Relaxed structures: AgZnH2

In AgZnH2, every Ag atom was replaced by Li, Cu or Au. Each began in the structure of AgZnH2, and the atoms and the lattice relaxed within its symmetry.

AgZnH2 (P4/mmm), unstable to distortion according to a learned potential, relaxed in PBEsol (VASP):
{"group": "P4/mmm", "cell": {"a": 3.331, "c": 3.942}, "sites": [["Ag", "1a", 0, 0, 0], ["H", "2e", 0, 0.5, 0.5], ["Zn", "1d", 0.5, 0.5, 0.5]]}

AgZnH2 (P4/mmm), unstable to distortion according to a learned potential, relaxed in SCAN (VASP):
{"group": "P4/mmm", "cell": {"a": 3.301, "c": 4.159}, "sites": [["Ag", "1a", 0, 0, 0], ["H", "2e", 0, 0.5, 0.5], ["Zn", "1d", 0.5, 0.5, 0.5]]}

LiZnH2 (P4/mmm), unstable to distortion according to a learned potential, relaxed in PBEsol (VASP):
{"group": "P4/mmm", "cell": {"a": 3.566, "c": 2.814}, "sites": [["H", "2e", 0, 0.5, 0.5], ["Li", "1a", 0, 0, 0], ["Zn", "1d", 0.5, 0.5, 0.5]]}

CuZnH2 (P4/mmm), unstable to distortion according to a learned potential, relaxed in PBEsol (VASP):
{"group": "P4/mmm", "cell": {"a": 3.622, "c": 2.557}, "sites": [["Cu", "1a", 0, 0, 0], ["H", "2e", 0, 0.5, 0.5], ["Zn", "1d", 0.5, 0.5, 0.5]]}

AuZnH2 (P4/mmm), unstable to distortion according to a learned potential, relaxed in PBEsol (VASP):
{"group": "P4/mmm", "cell": {"a": 3.119, "c": 4.85}, "sites": [["Au", "1a", 0, 0, 0], ["H", "2e", 0, 0.5, 0.5], ["Zn", "1d", 0.5, 0.5, 0.5]]}

AuZnH2 (P4/mmm), unstable to distortion according to a learned potential, relaxed in SCAN (VASP):
{"group": "P4/mmm", "cell": {"a": 3.102, "c": 5.228}, "sites": [["Au", "1a", 0, 0, 0], ["H", "2e", 0, 0.5, 0.5], ["Zn", "1d", 0.5, 0.5, 0.5]]}

LiZnH2 (P4/mmm), held on the lattice of AgZnH2, relaxed in r2SCAN (VASP):
{"group": "P4/mmm", "cell": {"a": 3.316, "c": 4.19}, "sites": [["H", "2e", 0, 0.5, 0.5], ["Li", "1a", 0, 0, 0], ["Zn", "1d", 0.5, 0.5, 0.5]]}

LiZnH2 (P4/mmm), held on the lattice of AgZnH2, relaxed in PBEsol (VASP):
{"group": "P4/mmm", "cell": {"a": 3.331, "c": 3.943}, "sites": [["H", "2e", 0, 0.5, 0.5], ["Li", "1a", 0, 0, 0], ["Zn", "1d", 0.5, 0.5, 0.5]]}
